Relaxed structures: Al2CTe

Films of Al2CTe with (11-20) faces were cut to different thicknesses. Each has the bulk's composition, and bare surfaces. Indices refer to the conventional cell of the ordered crystal (R3m). The in-plane lattice was held at the bulk's, and all atoms relaxed.

The (11-20) surface of Al2CTe (R3m), 3.6 Å film, relaxed in PBEsol (GPAW):
8
Lattice="6.981 -0.0025 0 -1.8821 5.9933 0 0 0 14.8122" pbc="T T F"
Te 1.225 3.786 6.058
C 5.669 0.926 6.731
Al 4.049 0.051 7.06
Al 5.902 2.722 7.245
Al 4.961 5.719 7.567
Al 3.108 3.048 7.752
C 4.728 3.923 8.081
Te 2.166 0.789 8.754
